Trigonal PbNi2F6 from first principles

This crystal was built from PbCo2F6 (P-31m) by replacing Co by Ni.

r2SCAN: meta-GGA DFT (VASP), gave the structure
HSE06: hybrid DFT (VASP), at the r2SCAN geometry
PBEsol: plane-wave DFT (VASP), relaxed for itself

Computing times, on virtual CPUs of a shared Intel Xeon server
Method | k-points | One run
r2SCAN (VASP) | 6×6×6 | not given
r2SCAN (GPAW) | 6×6×6 | 5.6 min on 8 CPUs
PBEsol (VASP) | 6×6×6 | not given
MS-PBEl (VASP) | 6×6×6 | not given
r2SCAN+SOC (VASP) | 6×6×6 | not given
r2SCAN+rVV10 (VASP) | 6×6×6 | not given
HSE06 (VASP) | 6×6×6 | not given
PBEsol+DMFT (w2dynamics) | 8×8×8 | not given
One run is the wall time to compute the 9-atom cell from scratch, at fixed geometry with those k-points, plus any analysis of its bands, orbitals and charges, which differs between methods. HSE06 (VASP) takes its exact exchange from every second k-point along each axis. DMFT's k-points and times are for primitive cells, which can have fewer atoms, and one run covers its bands and all the iterations of its loop.

Spin-orbit coupling is left out of the properties listed below, though the crystal holds Pb. Bulk PbNi2F6 was computed with parallel spins. At its relaxed geometry under PBEsol, one antiparallel start ends within 15 meV per magnetic atom, so the true order is left open.

Property | Method and value
Band gap (eV) | r2SCAN gives 2.97, HSE06 gives 5.42, PBEsol gives 1.26
Formation energy (eV/atom) | r2SCAN gives −2.363, PBEsol gives −1.885
Spin moment per atom (μB) | r2SCAN gives 0.44, HSE06 gives 0.44, PBEsol gives 0.44
Volume per atom (Å³) | r2SCAN gives 14.07, PBEsol gives 13.91
Harmonic-mean electron mass (m_e) | r2SCAN gives 2.331

In r2SCAN the valence edge is mainly Ni d; the conduction edge is mainly Ni d. In GPAW, r2SCAN gives a harmonic-mean electron mass of 2.142 m_e. TASK in the program GPAW has no result, as it didn't converge within the allowed steps. The Bethe-Salpeter method HSE06+BSE in the program VASP has no result, as its attraction between an electron and a hole came out nearly as large as the gap, or larger. Dynamical mean-field theory (PBEsol+DMFT in w2dynamics; U = 8.9 eV and J = 0.93 eV on Ni d; a static U of 12 eV on F p) describes the paramagnet at 600 K. Such results depend on U and J, and a gap is typically 0.6 eV off. The paramagnet is an insulator, whose states are 29% Ni d just below the gap and 74% just above. It has a gap of about 6.8 eV and unscreened d moments of up to 1.9 μB.

At 0 K, the machine-learned potential SevenNet-l3i5 finds no imaginary vibration in a supercell of 72 atoms.

Trigonal, P-31m (No. 162), with a = 5.259 Å, c = 5.285 Å
F 6k (0, 0.3667, 0.291)
Ni 2d (1/3, 2/3, 1/2)
Pb 1a (0, 0, 0)

Ni has 6 F at 2.00 Å; Pb has 6 F at 2.47 Å.